Relaxed structures: MgAl2SiO6

Biaxial strain was applied to MgAl2SiO6 in the (0001) plane. Positive strain is tensile. Indices refer to the conventional cell of the ordered crystal (P-3m1). The atoms and the rest of the lattice relaxed, so that the only stress is the imposed one.

MgAl2SiO6 (P-3m1), -3% biaxial strain in the (0001) plane, relaxed in PBE+D3(BJ) (ABINIT):
{"group": "P-3m1", "cell": {"a": 2.815, "c": 14.194}, "sites": [["Al", "2d", "1/3", "2/3", 0.7984], ["Mg", "1a", 0, 0, 0], ["O", "2c", 0, 0, 0.2494], ["O", "2d", "1/3", "2/3", 0.5617], ["O", "2d", "1/3", "2/3", 0.9174], ["Si", "1b", 0, 0, 0.5]]}

MgAl2SiO6 (P-3m1), -1.5% biaxial strain in the (0001) plane, relaxed in PBE+D3(BJ) (ABINIT):
{"group": "P-3m1", "cell": {"a": 2.858, "c": 14.072}, "sites": [["Al", "2d", "1/3", "2/3", 0.7972], ["Mg", "1a", 0, 0, 0], ["O", "2c", 0, 0, 0.2494], ["O", "2d", "1/3", "2/3", 0.5614], ["O", "2d", "1/3", "2/3", 0.9174], ["Si", "1b", 0, 0, 0.5]]}

MgAl2SiO6 (P-3m1), +1.5% biaxial strain in the (0001) plane, relaxed in PBE+D3(BJ) (ABINIT):
{"group": "P-3m1", "cell": {"a": 2.945, "c": 13.772}, "sites": [["Al", "2d", "1/3", "2/3", 0.7941], ["Mg", "1a", 0, 0, 0], ["O", "2c", 0, 0, 0.2505], ["O", "2d", "1/3", "2/3", 0.5609], ["O", "2d", "1/3", "2/3", 0.9172], ["Si", "1b", 0, 0, 0.5]]}

MgAl2SiO6 (P-3m1), +3% biaxial strain in the (0001) plane, relaxed in PBE+D3(BJ) (ABINIT):
{"group": "P-3m1", "cell": {"a": 2.989, "c": 13.589}, "sites": [["Al", "2d", "1/3", "2/3", 0.792], ["Mg", "1a", 0, 0, 0], ["O", "2c", 0, 0, 0.2517], ["O", "2d", "1/3", "2/3", 0.5607], ["O", "2d", "1/3", "2/3", 0.9169], ["Si", "1b", 0, 0, 0.5]]}

MgAl2SiO6 (P-3m1), +3% biaxial strain in the (0001) plane, other dimensions held, relaxed in PBE+D3(BJ) (ABINIT):
{"group": "P-3m1", "cell": {"a": 2.989, "c": 13.929}, "sites": [["Al", "2d", "1/3", "2/3", 0.7966], ["Mg", "1a", 0, 0, 0], ["O", "2c", 0, 0, 0.2464], ["O", "2d", "1/3", "2/3", 0.5595], ["O", "2d", "1/3", "2/3", 0.9186], ["Si", "1b", 0, 0, 0.5]]}
